Relaxed structures: Pd9Ni2Au

In Pd9Ni2Au, every Pd atom was replaced by Cu or Zn. Each began in the structure of Pd9Ni2Au, and the atoms and the lattice relaxed within its symmetry.

Pd9Ni2Au (P4/mmm), spin-polarized, relaxed in r2SCAN (GPAW) (doubtful):
{"group": "P4/mmm", "cell": {"a": 3.899, "c": 11.591}, "sites": [["Au", "1a", 0, 0, 0], ["Ni", "2g", 0, 0, 0.3365], ["Pd", "1c", 0.5, 0.5, 0], ["Pd", "2e", 0, 0.5, 0.5], ["Pd", "2h", 0.5, 0.5, 0.3392], ["Pd", "4i", 0, 0.5, 0.178]]}

Pd9Ni2Au (P4/mmm), spin-polarized, relaxed in r2SCAN-L (VASP):
{"group": "P4/mmm", "cell": {"a": 3.911, "c": 11.652}, "sites": [["Au", "1a", 0, 0, 0], ["Ni", "2g", 0, 0, 0.3381], ["Pd", "1c", 0.5, 0.5, 0], ["Pd", "2e", 0, 0.5, 0.5], ["Pd", "2h", 0.5, 0.5, 0.3391], ["Pd", "4i", 0, 0.5, 0.1777]]}

Cu9Ni2Au (P4/mmm), relaxed in PBEsol (VASP):
{"group": "P4/mmm", "cell": {"a": 3.616, "c": 10.695}, "sites": [["Au", "1a", 0, 0, 0], ["Cu", "1c", 0.5, 0.5, 0], ["Cu", "2e", 0, 0.5, 0.5], ["Cu", "2h", 0.5, 0.5, 0.3403], ["Cu", "4i", 0, 0.5, 0.1802], ["Ni", "2g", 0, 0, 0.3397]]}

Cu9Ni2Au (P4/mmm), relaxed in r2SCAN (GPAW):
{"group": "P4/mmm", "cell": {"a": 3.643, "c": 10.756}, "sites": [["Au", "1a", 0, 0, 0], ["Cu", "1c", 0.5, 0.5, 0], ["Cu", "2e", 0, 0.5, 0.5], ["Cu", "2h", 0.5, 0.5, 0.341], ["Cu", "4i", 0, 0.5, 0.1816], ["Ni", "2g", 0, 0, 0.3405]]}

Cu9Ni2Au (P4/mmm), relaxed in r2SCAN-L (VASP):
{"group": "P4/mmm", "cell": {"a": 3.659, "c": 10.828}, "sites": [["Au", "1a", 0, 0, 0], ["Cu", "1c", 0.5, 0.5, 0], ["Cu", "2e", 0, 0.5, 0.5], ["Cu", "2h", 0.5, 0.5, 0.3409], ["Cu", "4i", 0, 0.5, 0.1813], ["Ni", "2g", 0, 0, 0.3404]]}

Zn9Ni2Au (P4/mmm), relaxed in r2SCAN (GPAW):
{"group": "P4/mmm", "cell": {"a": 3.806, "c": 11.097}, "sites": [["Au", "1a", 0, 0, 0], ["Ni", "2g", 0, 0, 0.3431], ["Zn", "1c", 0.5, 0.5, 0], ["Zn", "2e", 0, 0.5, 0.5], ["Zn", "2h", 0.5, 0.5, 0.3396], ["Zn", "4i", 0, 0.5, 0.1831]]}

Zn9Ni2Au (P4/mmm), relaxed in r2SCAN-L (VASP):
{"group": "P4/mmm", "cell": {"a": 3.827, "c": 11.187}, "sites": [["Au", "1a", 0, 0, 0], ["Ni", "2g", 0, 0, 0.3428], ["Zn", "1c", 0.5, 0.5, 0], ["Zn", "2e", 0, 0.5, 0.5], ["Zn", "2h", 0.5, 0.5, 0.3396], ["Zn", "4i", 0, 0.5, 0.1828]]}

Cu9Ni2Au (P4/mmm), held on the lattice of Pd9Ni2Au, relaxed in PBEsol (VASP):
{"group": "P4/mmm", "cell": {"a": 3.844, "c": 11.473}, "sites": [["Au", "1a", 0, 0, 0], ["Cu", "1c", 0.5, 0.5, 0], ["Cu", "2e", 0, 0.5, 0.5], ["Cu", "2h", 0.5, 0.5, 0.3411], ["Cu", "4i", 0, 0.5, 0.1825], ["Ni", "2g", 0, 0, 0.3406]]}

Cu9Ni2Au (P4/mmm), held on the lattice of Pd9Ni2Au, relaxed in r2SCAN (GPAW):
{"group": "P4/mmm", "cell": {"a": 3.9, "c": 11.59}, "sites": [["Au", "1a", 0, 0, 0], ["Cu", "1c", 0.5, 0.5, 0], ["Cu", "2e", 0, 0.5, 0.5], ["Cu", "2h", 0.5, 0.5, 0.3431], ["Cu", "4i", 0, 0.5, 0.1872], ["Ni", "2g", 0, 0, 0.343]]}

Cu9Ni2Au (P4/mmm), held on the lattice of Pd9Ni2Au, relaxed in r2SCAN-L (VASP):
{"group": "P4/mmm", "cell": {"a": 3.911, "c": 11.652}, "sites": [["Au", "1a", 0, 0, 0], ["Cu", "1c", 0.5, 0.5, 0], ["Cu", "2e", 0, 0.5, 0.5], ["Cu", "2h", 0.5, 0.5, 0.3425], ["Cu", "4i", 0, 0.5, 0.1867], ["Ni", "2g", 0, 0, 0.3423]]}
